Relaxed structures: VNbS4

Biaxial strain was applied to VNbS4 in the (001) plane. Positive strain is tensile. Indices refer to the conventional cell of the ordered crystal (Cmmm). On the tetragonal axes of the simpler crystal in which V and Nb aren't told apart, (001) is of the type {001}. The atoms and the rest of the lattice relaxed, so that the only stress is the imposed one.

VNbS4 (Cmmm), +1% biaxial strain in the (001) plane, spin-polarized, relaxed in PBE (GPAW):
{"group": "Cmmm", "cell": {"a": 8.388, "b": 8.464, "c": 3.293}, "sites": [["Nb", "2c", 0, 0.5, 0.5], ["S", "4h", 0.1979, 0, 0.5], ["S", "4i", 0, 0.29, 0], ["V", "2a", 0, 0, 0]]}

VNbS4 (Cmmm), +2% biaxial strain in the (001) plane, spin-polarized, relaxed in PBE (GPAW):
{"group": "Cmmm", "cell": {"a": 8.471, "b": 8.548, "c": 3.274}, "sites": [["Nb", "2c", 0, 0.5, 0.5], ["S", "4h", 0.1978, 0, 0.5], ["S", "4i", 0, 0.2907, 0], ["V", "2a", 0, 0, 0]]}

VNbS4 (Cmmm), +3% biaxial strain in the (001) plane, spin-polarized, relaxed in PBE (GPAW):
{"group": "Cmmm", "cell": {"a": 8.554, "b": 8.632, "c": 3.26}, "sites": [["Nb", "2c", 0, 0.5, 0.5], ["S", "4h", 0.1975, 0, 0.5], ["S", "4i", 0, 0.2917, 0], ["V", "2a", 0, 0, 0]]}

VNbS4 (Cmmm), +3% biaxial strain in the (001) plane, other dimensions held, spin-polarized, relaxed in PBE (GPAW):
{"group": "Cmmm", "cell": {"a": 8.554, "b": 8.632, "c": 3.315}, "sites": [["Nb", "2c", 0, 0.5, 0.5], ["S", "4h", 0.1969, 0, 0.5], ["S", "4i", 0, 0.2938, 0], ["V", "2a", 0, 0, 0]]}
